Relaxed structures: Fe2Ni

Biaxial strain was applied to Fe2Ni in the (10-10) plane. Positive strain is tensile. Indices refer to the conventional cell of the ordered crystal (P-3m1). On the cubic axes of the simpler crystal in which Fe and Ni aren't told apart, (10-10) is of the type {211}. The atoms and the rest of the lattice relaxed, so that the only stress is the imposed one.

Fe2Ni (P-3m1), spin-polarized, relaxed in PBEsol (VASP):
{"group": "P-3m1", "cell": {"a": 3.962, "c": 2.417}, "sites": [["Fe", "2d", "1/3", "2/3", 0.6512], ["Ni", "1a", 0, 0, 0]]}

Fe2Ni (P-3m1), -0.75% biaxial strain in the (10-10) plane, spin-polarized, relaxed in PBEsol (VASP):
{"group": "C2/m", "cell": {"a": 6.907, "b": 3.932, "c": 2.399, "beta": 90.61}, "sites": [["Fe", "4i", 0.1666, 0.5, 0.65], ["Ni", "2a", 0, 0, 0]]}

Fe2Ni (P-3m1), +0.75% biaxial strain in the (10-10) plane, spin-polarized, relaxed in PBEsol (VASP):
{"group": "C2/m", "cell": {"a": 6.82, "b": 3.992, "c": 2.435, "beta": 90.55}, "sites": [["Fe", "4i", 0.1668, 0.5, 0.3478], ["Ni", "2a", 0, 0, 0]]}

Fe2Ni (P-3m1), +1.5% biaxial strain in the (10-10) plane, spin-polarized, relaxed in PBEsol (VASP):
{"group": "C2/m", "cell": {"a": 6.776, "b": 4.021, "c": 2.454, "beta": 91.09}, "sites": [["Fe", "4i", 0.1669, 0.5, 0.3471], ["Ni", "2a", 0, 0, 0]]}

Fe2Ni (P-3m1), +1.5% biaxial strain in the (10-10) plane, other dimensions held, spin-polarized, relaxed in PBEsol (VASP):
{"group": "C2/m", "cell": {"a": 6.862, "b": 4.021, "c": 2.454, "beta": 90.0}, "sites": [["Fe", "4i", 0.1668, 0.5, 0.6539], ["Ni", "2a", 0, 0, 0]]}
